Relaxed structures: Li5NBr2

In Li5NBr2, every Br atom was replaced by Cl or I. Each began in the structure of Li5NBr2, and the atoms and the lattice relaxed within its symmetry.

Li5NBr2 (Immm), relaxed in PBEsol (Quantum ESPRESSO):
{"group": "Immm", "cell": {"a": 3.871, "b": 5.978, "c": 11.636}, "sites": [["Br", "4j", 0, 0.5, 0.1744], ["Li", "2a", 0, 0, 0], ["Li", "8l", 0, 0.2825, 0.38], ["N", "2b", 0, 0.5, 0.5]]}

Li5NCl2 (Immm), relaxed in PBEsol (Quantum ESPRESSO):
{"group": "Immm", "cell": {"a": 3.768, "b": 5.678, "c": 11.281}, "sites": [["Cl", "4j", 0, 0.5, 0.1791], ["Li", "2a", 0, 0, 0], ["Li", "8l", 0, 0.2738, 0.3746], ["N", "2b", 0, 0.5, 0.5]]}

Li5NCl2 (Immm), held on the lattice of Li5NBr2, relaxed in PBEsol (Quantum ESPRESSO):
{"group": "Immm", "cell": {"a": 3.871, "b": 5.978, "c": 11.636}, "sites": [["Cl", "4j", 0, 0.5, 0.1815], ["Li", "2a", 0, 0, 0], ["Li", "8l", 0, 0.2809, 0.3762], ["N", "2b", 0, 0.5, 0.5]]}

Li5NCl2 (Immm), held on the lattice of Li5NBr2, relaxed in r2SCAN (VASP):
{"group": "Immm", "cell": {"a": 3.894, "b": 6.002, "c": 11.662}, "sites": [["Cl", "4j", 0, 0.5, 0.1816], ["Li", "2a", 0, 0, 0], ["Li", "8l", 0, 0.2818, 0.3753], ["N", "2b", 0, 0.5, 0.5]]}
